Crystal record: Ag4InSn3Sb4 (Pm)

This crystal was built from AgInSb (Ima2; itself made from AgIn2 by substitution) by replacing 75% of the In by Sn in an ordered pattern.

How was it computed?
PBEsol: plane-wave DFT, gave the structure
PET-OMAD-S: machine-learned potential, relaxed for itself

Computing times, on virtual CPUs of a shared AMD EPYC server
Method | k-points | One run
PBEsol | 5×5×5 | 1.7 min on 1 CPU
PET-OMAD-S | n/a | under 1 s on 1 CPU
One run is the wall time to compute the 12-atom cell from scratch, at fixed geometry with those k-points, plus any analysis of its bands, orbitals and charges, which differs between methods.

PBEsol: This metal's shear constants change too much with the k-mesh or smearing to give. The density of states is a broadened average over interpolated bands, and can be 20% or more from the value at the Fermi level itself. A review of the runs doubts the density of states from PBEsol and r2SCAN, as the k-mesh, or the interpolation on it, may be too coarse.

What does the calculation predict?
Property | Method and value
Formation energy (eV/atom) | PBEsol gives 0.036, PET-OMAD-S gives 0.035
Volume per atom (Å³) | PBEsol gives 23.11, PET-OMAD-S gives 23.03
Bulk modulus (GPa) | PET-OMAD-S gives 69
Density of states within 0.4 eV of E_F (states/eV per atom) | PBEsol gives 0.42

It has no band gap in PBEsol, and the states at the Fermi level are mainly Sb p and Sn p. r2SCAN in a DFT program has no result, as its relaxation didn't settle in 14 steps.

What is known of its stability?
At 0 K, PBEsol finds no imaginary vibration at the zone centre. In PBEsol it is unstable against its elements.

Where are the atoms?
The crystal is monoclinic (Pm). Its primitive cell in extended XYZ format, in Å:
12
Lattice="5.6989 0 0 0 -0.0006 -6.9371 0 7.0138 0.0007" pbc="T T T"
Ag 2.843 0.001 -5.182
Ag 0.004 3.513 -1.749
Ag 0.006 0.001 -5.182
Ag 2.845 3.513 -1.749
Sn 1.425 4.611 -6.308
Sn 4.274 1.097 -2.793
Sn 4.274 2.419 -6.284
In 1.425 5.898 -2.822
Sb 1.425 1.084 -0.677
Sb 4.274 4.614 -4.11
Sb 1.425 2.397 -4.143
Sb 4.274 5.916 -0.619